Computed properties of NiRuCu2 (I4/mmm)

This crystal was modelled from NiAgCu2 (I4/mmm; itself made from Cu by substitution) by replacing Ag by Ru.

Our DFT code relaxed the cell in PBEsol, with our DFT code's soft PAW datasets, plane waves to 420 eV, Gaussian smearing of 0.1 eV. A copy was also relaxed with the machine-learned potential MACE-MPA-0 and PBE (VASP).

Computing times, on virtual CPUs of a shared Intel Xeon (Granite Rapids) server
Method | k-points | One run
PBEsol (our DFT code) | 14×14×14 | 1.9 min on 2 CPUs
PBE (VASP) | 14×14×14 | not given
MACE-MPA-0 | n/a | under 1 s on 1 CPU
One run is the wall time to compute the 4-atom cell from scratch, at fixed geometry with those k-points, plus any analysis of its bands, orbitals and charges, which differs between methods.

The plasma energy is the unscreened one, from the bands' slopes on the Fermi surface, which was sampled on a fine grid of its own, and not on the k-mesh. It is not the plasmon's energy, which is shifted by transitions between bands. Among metals that have been measured, Drude fits to optical data mostly come within 10% of such values for simple and noble metals. They are up to about 40% lower for transition metals and their compounds, and lower still for strongly correlated ones. The mean over directions is a root mean square. Bulk NiRuCu2 was computed with parallel spins. At its relaxed geometry under PBEsol, one antiparallel start ends about 30 meV per magnetic atom higher, and no other order was tried.

Tetragonal, I4/mmm (No. 139), with a = 3.592 Å, c = 7.304 Å
Ni 2b (0, 0, 1/2)
Cu 4d (0, 1/2, 1/4)
Ru 2a (0, 0, 0)

At 0 K, PBEsol finds no imaginary vibration at the zone centre. In PBEsol it is unstable against its elements.

Property | Method and value
Formation energy (eV/atom) | PBEsol gives 0.286, MACE-MPA-0 gives 0.265, PBE gives 0.274
Spin moment per atom (μB) | PBEsol gives 0.45, PBE gives 0.49
Volume per atom (Å³) | PBEsol gives 11.78, MACE-MPA-0 gives 12.32, PBE gives 12.36
Drude plasma energy (mean over directions), in eV | PBEsol gives 3.46

It has no band gap in PBEsol, and the states at the Fermi level are mainly Ru d and Ni d.